Monoclinic Ho2Co3Ge5 from first principles

The starting structure is Materials Project mp-1189461.

VASP relaxed the atoms and the lattice in PBE, with PBE PAW potentials (Co, Ge_d, Ho_3), a 520 eV cutoff, Gaussian smearing of 0.1 eV and 4×4×5 k-points along the computed cell's own vectors. The spins are collinear and spin–orbit coupling is left out, so no moment has an orbital part. An atom's moment is the part within a sphere round it, so the atoms' moments needn't add up to the cell's. In a test, a search of spin orders like the one below ended with antiparallel spins for three in four known antiferromagnets, and with parallel ones for seven in eight ferromagnets.

Computing times, on virtual CPUs of a shared server
Method | k-points | Work | Runs | Total CPU time
PBE (VASP) | 4×4×5 | 1 cell of 20 atoms, relaxed | 3 | 4.3 h
A total includes any relaxation, mostly from another method's geometry, and further runs for band edges, spin states, other properties or references, whose cells and meshes can differ.

The 4f electrons of Ho are frozen in the core, as in Ho³⁺, so no computed moment includes theirs. By Hund's rules the free ion has 10 μB, from spin and orbit together, and a crystal's field can lower that. The PBE formation energy is against the pure elements, each relaxed by the same method, and has no fitted corrections. In a test on known compounds, such values lay typically 0.05 eV per atom from measured enthalpies, and over 0.18 in one case of ten. It doesn't show whether the crystal is stable against other compounds.

The crystal is monoclinic, C2/c (No. 15), with a = 11.031 Å, b = 11.778 Å, c = 5.724 Å, β = 119.2°. These and the sites are of the conventional cell, and the computed one has 20 atoms.

Element | Site | Position | Spin moment in PBE, without the 4f electrons of Ho (μB)
Co | 8f | 0.0980, 0.6404, 0.1202 | 0.05
Co | 4e | 0, 0.0039, 3/4 | 0.49
Ge | 8f | 0.1699, 0.0915, 0.1735 | 0.00
Ge | 4e | 0, 0.2142, 3/4 | 0.00
Ge | 4e | 0, 0.4905, 1/4 | 0.00
Ge | 4e | 0, 0.2278, 1/4 | 0.00
Ho | 8f | 0.2325, 0.3599, 0.2323 | 0.00

Net spin moment of the 20-atom cell, without the 4f electrons of Ho: PBE gives 1.11 μB
Formation energy: PBE gives −0.576 eV/atom
Volume: PBE gives 16.23 Å³ per atom

In PBE the state given has parallel spins, and no gap or one of under 0.1 eV. Its spins started with sizes of 2.5 μB on Co. The crystal was first relaxed from a start with parallel spins, and one other pattern of signs was then tried at that geometry. The first state is the one given. The other had no atom with a moment of 0.1 μB or more, with a net moment of 0.00 μB for this cell, and lay 10 meV per atom of Co above it. So small a difference leaves the true order open. The relaxation kept the symmetry of the atoms and their starting spins. Any distortions of under 0.02 Å were then averaged out.